Relaxed structures: Al2CS

The amount of Ge in Al2CS was varied, by putting it in place of one Al atom (3-fold site) in cells of 28, 16 and 8 atoms. In each cell the atoms and the lattice relaxed.

Ge substituting for Al (3-fold site) in Al2CS (R3m), 7.14% Ge, spin-polarized, relaxed in PBE (VASP):
{"group": "R3", "cell": {"a": 9.108, "c": 18.329}, "sites": [["Al", "3a", 0, 0, 0.8786], ["Al", "9b", 0.0457, 0.8089, 0.004], ["Al", "9b", 0.0486, 0.8113, 0.5464], ["Al", "9b", 0.1448, 0.4308, 0.8765], ["Al", "9b", 0.1459, 0.4302, 0.3378], ["C", "3a", 0, 0, 0.9836], ["C", "9b", 0.0496, 0.8102, 0.6512], ["C", "9b", 0.1433, 0.4298, 0.9828], ["Ge", "3a", 0, 0, 0.3298], ["S", "3a", 0, 0, 0.4823], ["S", "9b", 0.0483, 0.8074, 0.1462], ["S", "9b", 0.143, 0.4281, 0.4803]]}

Ge substituting for Al (3-fold site) in Al2CS (R3m), 12.5% Ge, relaxed in PBE (VASP):
{"group": "R3m", "cell": {"a": 6.869, "c": 18.407}, "sites": [["Al", "3a", 0, 0, 0.5216], ["Al", "9b", 0.0025, 0.5013, 0.5207], ["Al", "9b", 0.1687, 0.3375, 0.3142], ["C", "3a", 0, 0, 0.6264], ["C", "9b", 0.1668, 0.3336, 0.96], ["Ge", "3a", 0, 0, 0.9748], ["S", "3a", 0, 0, 0.1251], ["S", "9b", 0.0009, 0.5005, 0.1224]]}

Ge substituting for Al (3-fold site) in Al2CS (R3m), 25% Ge, relaxed in PBE (VASP):
8
Lattice="1.7149 2.9703 0 -1.7149 2.9703 0 0 1.9802 13.0954" pbc="T T T"
Al 0 5.941 0.257
C 0 5.941 2.205
Ge 0 1.98 2.778
S 0 1.98 5.989
Al 0 3.96 7.162
C 0 3.96 9.104
Al 0 5.941 9.408
S 0 5.941 12.204
